Relaxed structures: HfWO5

In HfWO5, one W atom in 4 was replaced by Nb, Mo or Ta. All runs used one cell of 28 atoms, in which the atoms and the lattice relaxed.

HfWO5 (Pmma), relaxed in PBE (Quantum ESPRESSO):
{"group": "Pmma", "cell": {"a": 7.45, "b": 3.853, "c": 6.302}, "sites": [["Hf", "2e", 0.25, 0, 0.9658], ["O", "2d", 0, 0.5, 0.5], ["O", "2e", 0.25, 0, 0.5819], ["O", "2f", 0.25, 0.5, 0.9043], ["O", "4i", 0.0545, 0, 0.2046], ["W", "2c", 0, 0, 0.5]]}

HfWO5 (Pmma), relaxed in SCAN (VASP):
{"group": "Pmma", "cell": {"a": 7.346, "b": 3.804, "c": 6.212}, "sites": [["Hf", "2e", 0.25, 0, 0.9654], ["O", "2d", 0, 0.5, 0.5], ["O", "2e", 0.25, 0, 0.5841], ["O", "2f", 0.25, 0.5, 0.9018], ["O", "4i", 0.0552, 0, 0.2034], ["W", "2c", 0, 0, 0.5]]}

Nb substituting for W in HfWO5 (Pmma), 1 in 4, spin-polarized, relaxed in PBE (Quantum ESPRESSO):
{"group": "C2/m", "cell": {"a": 12.653, "b": 7.745, "c": 7.488, "beta": 91.94}, "sites": [["Hf", "4i", 0.23, 0.5, 0.2334], ["Hf", "4i", 0.2321, 0, 0.2323], ["Nb", "2b", 0, 0.5, 0], ["O", "4g", 0, 0.2445, 0], ["O", "4h", 0, 0.2495, 0.5], ["O", "4i", 0.0454, 0, 0.2518], ["O", "4i", 0.0477, 0.5, 0.256], ["O", "4i", 0.1435, 0, 0.5749], ["O", "4i", 0.1436, 0.5, 0.5767], ["O", "4i", 0.149, 0, 0.9541], ["O", "4i", 0.1537, 0.5, 0.9599], ["O", "8j", 0.2094, 0.2495, 0.2726], ["W", "2a", 0, 0, 0], ["W", "2c", 0, 0, 0.5], ["W", "2d", 0, 0.5, 0.5]]}

Mo substituting for W in HfWO5 (Pmma), 1 in 4, relaxed in PBE (Quantum ESPRESSO):
{"group": "C2/m", "cell": {"a": 12.584, "b": 7.704, "c": 7.445, "beta": 90.47}, "sites": [["Hf", "4i", 0.2322, 0.5, 0.2457], ["Hf", "4i", 0.2325, 0, 0.2481], ["Mo", "2d", 0, 0.5, 0.5], ["O", "4g", 0, 0.2496, 0], ["O", "4h", 0, 0.2506, 0.5], ["O", "4i", 0.0409, 0, 0.2502], ["O", "4i", 0.0414, 0.5, 0.2496], ["O", "4i", 0.1457, 0.5, 0.5589], ["O", "4i", 0.1478, 0, 0.5569], ["O", "4i", 0.1484, 0, 0.9488], ["O", "4i", 0.1485, 0.5, 0.948], ["O", "8j", 0.202, 0.25, 0.2546], ["W", "2a", 0, 0, 0], ["W", "2b", 0, 0.5, 0], ["W", "2c", 0, 0, 0.5]]}

Ta substituting for W in HfWO5 (Pmma), 1 in 4, relaxed in PBE (Quantum ESPRESSO):
{"group": "C2/m", "cell": {"a": 12.668, "b": 7.741, "c": 7.49, "beta": 91.94}, "sites": [["Hf", "4i", 0.2305, 0.5, 0.2333], ["Hf", "4i", 0.2323, 0, 0.2322], ["O", "4g", 0, 0.2442, 0], ["O", "4h", 0, 0.2495, 0.5], ["O", "4i", 0.0453, 0, 0.2519], ["O", "4i", 0.0478, 0.5, 0.2559], ["O", "4i", 0.1434, 0, 0.5747], ["O", "4i", 0.1435, 0.5, 0.5768], ["O", "4i", 0.1489, 0, 0.9543], ["O", "4i", 0.154, 0.5, 0.9601], ["O", "8j", 0.2096, 0.2496, 0.2727], ["Ta", "2b", 0, 0.5, 0], ["W", "2a", 0, 0, 0], ["W", "2c", 0, 0, 0.5], ["W", "2d", 0, 0.5, 0.5]]}

Ta substituting for W in HfWO5 (Pmma), 1 in 4, relaxed in SCAN (VASP):
{"group": "C2/m", "cell": {"a": 12.479, "b": 7.649, "c": 7.377, "beta": 91.57}, "sites": [["Hf", "4i", 0.2305, 0.5, 0.2352], ["Hf", "4i", 0.2321, 0, 0.2349], ["O", "4g", 0, 0.2442, 0], ["O", "4h", 0, 0.2496, 0.5], ["O", "4i", 0.0461, 0, 0.2519], ["O", "4i", 0.0483, 0.5, 0.2558], ["O", "4i", 0.1446, 0, 0.5726], ["O", "4i", 0.1447, 0.5, 0.5745], ["O", "4i", 0.1493, 0, 0.9524], ["O", "4i", 0.1548, 0.5, 0.9586], ["O", "8j", 0.2078, 0.2497, 0.2729], ["Ta", "2b", 0, 0.5, 0], ["W", "2a", 0, 0, 0], ["W", "2c", 0, 0, 0.5], ["W", "2d", 0, 0.5, 0.5]]}
